Relaxed structures: Sn2Ge2STe2Se

In Sn2Ge2STe2Se, every Ge atom was replaced by Zn, Cd, Hg or Pb. Each began in the structure of Sn2Ge2STe2Se, and the atoms and the lattice relaxed within its symmetry.

Sn2Ge2STe2Se (Pm), relaxed in r2SCAN+rVV10 (our DFT code):
{"group": "Pm", "cell": {"a": 4.725, "b": 4.056, "c": 11.445, "beta": 90.76}, "sites": [["Ge", "1a", 0.9176, 0, 0.8692], ["Ge", "1b", 0.3468, 0.5, 0.6204], ["S", "1a", 0.4978, 0, 0.1518], ["Se", "1a", 0.0073, 0, 0.652], ["Sn", "1a", 0.5575, 0, 0.3785], ["Sn", "1b", 0.1467, 0.5, 0.1094], ["Te", "1b", 0.0016, 0.5, 0.363], ["Te", "1b", 0.5248, 0.5, 0.8558]]}

Sn2Ge2STe2Se (Pm), relaxed in rVV10 (our DFT code):
{"group": "Pm", "cell": {"a": 4.747, "b": 4.174, "c": 11.738, "beta": 90.83}, "sites": [["Ge", "1a", 0.9162, 0, 0.8676], ["Ge", "1b", 0.345, 0.5, 0.6228], ["S", "1a", 0.5073, 0, 0.1496], ["Se", "1a", 0.9963, 0, 0.6503], ["Sn", "1a", 0.5604, 0, 0.3752], ["Sn", "1b", 0.1483, 0.5, 0.1115], ["Te", "1b", 0.0098, 0.5, 0.3648], ["Te", "1b", 0.5166, 0.5, 0.8582]]}

Sn2Ge2STe2Se (Pm), relaxed in LDA (VASP):
{"group": "Pm", "cell": {"a": 4.498, "b": 4.052, "c": 11.169, "beta": 90.62}, "sites": [["Ge", "1a", 0.9343, 0, 0.8742], ["Ge", "1b", 0.3513, 0.5, 0.6137], ["S", "1a", 0.5135, 0, 0.1493], ["Se", "1a", 0.9957, 0, 0.6497], ["Sn", "1a", 0.5374, 0, 0.3824], ["Sn", "1b", 0.1423, 0.5, 0.1043], ["Te", "1b", 0.0061, 0.5, 0.3674], ["Te", "1b", 0.5193, 0.5, 0.8589]]}

Sn2Ge2STe2Se (Pm), relaxed in vdW-DF2 (VASP):
{"group": "Pm", "cell": {"a": 5.082, "b": 4.256, "c": 12.463, "beta": 91.31}, "sites": [["Ge", "1a", 0.8877, 0, 0.8606], ["Ge", "1b", 0.3237, 0.5, 0.6325], ["S", "1a", 0.5076, 0, 0.1525], ["Se", "1a", 0.9888, 0, 0.6533], ["Sn", "1a", 0.5974, 0, 0.3674], ["Sn", "1b", 0.1682, 0.5, 0.1197], ["Te", "1b", 0.0191, 0.5, 0.3591], ["Te", "1b", 0.5076, 0.5, 0.8549]]}

Sn2Ge2STe2Se (Pm), relaxed in rev-vdW-DF2 (CP2K):
{"group": "Pm", "cell": {"a": 4.74, "b": 4.162, "c": 11.724, "beta": 90.6}, "sites": [["Ge", "1a", 0.915, 0, 0.8666], ["Ge", "1b", 0.3548, 0.5, 0.6243], ["S", "1a", 0.505, 0, 0.148], ["Se", "1a", 0.0017, 0, 0.6496], ["Sn", "1a", 0.563, 0, 0.3749], ["Sn", "1b", 0.1362, 0.5, 0.1129], ["Te", "1b", 0.0081, 0.5, 0.3652], ["Te", "1b", 0.5162, 0.5, 0.8584]]}

Sn2Cd2STe2Se (Pm), relaxed in r2SCAN+rVV10 (our DFT code):
{"group": "Pm", "cell": {"a": 4.301, "b": 4.219, "c": 12.064, "beta": 91.21}, "sites": [["Cd", "1a", 0.7672, 0, 0.8541], ["Cd", "1b", 0.1766, 0.5, 0.6282], ["S", "1a", 0.7141, 0, 0.1382], ["Se", "1a", 0.7574, 0, 0.6267], ["Sn", "1a", 0.7498, 0, 0.3675], ["Sn", "1b", 0.3123, 0.5, 0.1267], ["Te", "1b", 0.2506, 0.5, 0.3873], ["Te", "1b", 0.2721, 0.5, 0.8712]]}

Sn2Cd2STe2Se (Pm), relaxed in rVV10 (our DFT code):
{"group": "Pm", "cell": {"a": 4.392, "b": 4.317, "c": 12.247, "beta": 90.94}, "sites": [["Cd", "1a", 0.761, 0, 0.8575], ["Cd", "1b", 0.1566, 0.5, 0.6284], ["S", "1a", 0.7253, 0, 0.1352], ["Se", "1a", 0.7552, 0, 0.6279], ["Sn", "1a", 0.7564, 0, 0.3661], ["Sn", "1b", 0.3209, 0.5, 0.1254], ["Te", "1b", 0.2575, 0.5, 0.3885], ["Te", "1b", 0.2671, 0.5, 0.8709]]}

Sn2Cd2STe2Se (Pm), relaxed in vdW-DF2 (VASP):
{"group": "Pm", "cell": {"a": 4.573, "b": 4.452, "c": 12.876, "beta": 92.28}, "sites": [["Cd", "1a", 0.7556, 0, 0.8485], ["Cd", "1b", 0.146, 0.5, 0.623], ["S", "1a", 0.7031, 0, 0.1447], ["Se", "1a", 0.7825, 0, 0.6326], ["Sn", "1a", 0.7476, 0, 0.3612], ["Sn", "1b", 0.3219, 0.5, 0.1234], ["Te", "1b", 0.25, 0.5, 0.3906], ["Te", "1b", 0.2933, 0.5, 0.8759]]}

Sn2Hg2STe2Se (Pm), unstable to distortion according to a learned potential, relaxed in rVV10 (our DFT code):
{"group": "Pm", "cell": {"a": 4.334, "b": 4.257, "c": 12.65, "beta": 95.45}, "sites": [["Hg", "1a", 0.845, 0, 0.8527], ["Hg", "1b", 0.2883, 0.5, 0.6277], ["S", "1a", 0.6267, 0, 0.1544], ["Se", "1a", 0.7741, 0, 0.6174], ["Sn", "1a", 0.6969, 0, 0.3731], ["Sn", "1b", 0.2246, 0.5, 0.1217], ["Te", "1b", 0.1938, 0.5, 0.3771], ["Te", "1b", 0.3506, 0.5, 0.8759]]}

Sn2Hg2STe2Se (Pm), unstable to distortion according to a learned potential, relaxed in vdW-DF2 (VASP) (doubtful: it relaxed to a cell whose proportions differ from the given one's by over 8%):
{"group": "Pm", "cell": {"a": 4.426, "b": 4.343, "c": 13.872, "beta": 93.97}, "sites": [["Hg", "1a", 0.8262, 0, 0.846], ["Hg", "1b", 0.2675, 0.5, 0.6282], ["S", "1a", 0.6526, 0, 0.1507], ["Se", "1a", 0.7654, 0, 0.6356], ["Sn", "1a", 0.7005, 0, 0.3438], ["Sn", "1b", 0.2493, 0.5, 0.1173], ["Te", "1b", 0.2081, 0.5, 0.3825], ["Te", "1b", 0.3303, 0.5, 0.8957]]}

Sn2Pb2STe2Se (Pm), relaxed in r2SCAN+rVV10 (our DFT code):
{"group": "Pm", "cell": {"a": 4.65, "b": 4.336, "c": 12.045, "beta": 90.59}, "sites": [["Pb", "1a", 0.9493, 0, 0.8781], ["Pb", "1b", 0.3751, 0.5, 0.6167], ["S", "1a", 0.5, 0, 0.1507], ["Se", "1a", 0.9647, 0, 0.6447], ["Sn", "1a", 0.5671, 0, 0.3636], ["Sn", "1b", 0.1582, 0.5, 0.1182], ["Te", "1b", 0.0049, 0.5, 0.359], ["Te", "1b", 0.4807, 0.5, 0.8689]]}

Sn2Pb2STe2Se (Pm), relaxed in rVV10 (our DFT code):
{"group": "Pm", "cell": {"a": 4.657, "b": 4.457, "c": 12.38, "beta": 91.82}, "sites": [["Pb", "1a", 0.9373, 0, 0.8736], ["Pb", "1b", 0.3592, 0.5, 0.6206], ["S", "1a", 0.5201, 0, 0.1477], ["Se", "1a", 0.9363, 0, 0.6411], ["Sn", "1a", 0.5849, 0, 0.3601], ["Sn", "1b", 0.1668, 0.5, 0.1206], ["Te", "1b", 0.0333, 0.5, 0.3624], ["Te", "1b", 0.4621, 0.5, 0.8738]]}

Sn2Pb2STe2Se (Pm), relaxed in LDA (VASP):
{"group": "Pm", "cell": {"a": 4.476, "b": 4.319, "c": 11.748, "beta": 90.2}, "sites": [["Pb", "1a", 0.9644, 0, 0.8817], ["Pb", "1b", 0.4001, 0.5, 0.6131], ["S", "1a", 0.5024, 0, 0.1457], ["Se", "1a", 0.965, 0, 0.6425], ["Sn", "1a", 0.5404, 0, 0.3641], ["Sn", "1b", 0.1424, 0.5, 0.1165], ["Te", "1b", 0.0025, 0.5, 0.3651], ["Te", "1b", 0.4827, 0.5, 0.8714]]}

Sn2Pb2STe2Se (Pm), relaxed in rev-vdW-DF2 (CP2K):
{"group": "Pm", "cell": {"a": 4.695, "b": 4.45, "c": 12.387, "beta": 90.82}, "sites": [["Pb", "1a", 0.9309, 0, 0.8742], ["Pb", "1b", 0.3692, 0.5, 0.621], ["S", "1a", 0.5174, 0, 0.1476], ["Se", "1a", 0.9506, 0, 0.642], ["Sn", "1a", 0.5844, 0, 0.3601], ["Sn", "1b", 0.1592, 0.5, 0.1225], ["Te", "1b", 0.0231, 0.5, 0.3618], ["Te", "1b", 0.4652, 0.5, 0.8708]]}

Sn2Cd2STe2Se (Pm), held on the lattice of Sn2Ge2STe2Se, relaxed in r2SCAN+rVV10 (our DFT code):
{"group": "Pm", "cell": {"a": 4.723, "b": 4.059, "c": 11.493, "beta": 90.78}, "sites": [["Cd", "1a", 0.7925, 0, 0.8807], ["Cd", "1b", 0.1162, 0.5, 0.6236], ["S", "1a", 0.7197, 0, 0.1097], ["Se", "1a", 0.7417, 0, 0.6318], ["Sn", "1a", 0.7398, 0, 0.3902], ["Sn", "1b", 0.3496, 0.5, 0.1164], ["Te", "1b", 0.2641, 0.5, 0.8597], ["Te", "1b", 0.2764, 0.5, 0.3879]]}

Sn2Cd2STe2Se (Pm), held on the lattice of Sn2Ge2STe2Se, relaxed in rVV10 (our DFT code):
{"group": "Pm", "cell": {"a": 4.743, "b": 4.178, "c": 11.781, "beta": 90.94}, "sites": [["Cd", "1a", 0.7912, 0, 0.8819], ["Cd", "1b", 0.1138, 0.5, 0.6241], ["S", "1a", 0.7276, 0, 0.1131], ["Se", "1a", 0.7405, 0, 0.6298], ["Sn", "1a", 0.7409, 0, 0.3866], ["Sn", "1b", 0.3516, 0.5, 0.1179], ["Te", "1b", 0.2666, 0.5, 0.8601], ["Te", "1b", 0.2679, 0.5, 0.3864]]}

Sn2Cd2STe2Se (Pm), held on the lattice of Sn2Ge2STe2Se, relaxed in vdW-DF2 (VASP):
{"group": "Pm", "cell": {"a": 5.071, "b": 4.263, "c": 12.491, "beta": 91.39}, "sites": [["Cd", "1a", 0.8552, 0, 0.8916], ["Cd", "1b", 0.0973, 0.5, 0.6203], ["S", "1a", 0.7102, 0, 0.0969], ["Se", "1a", 0.7506, 0, 0.631], ["Sn", "1a", 0.6994, 0, 0.4028], ["Sn", "1b", 0.3667, 0.5, 0.1083], ["Te", "1b", 0.2475, 0.5, 0.8573], ["Te", "1b", 0.2731, 0.5, 0.3917]]}
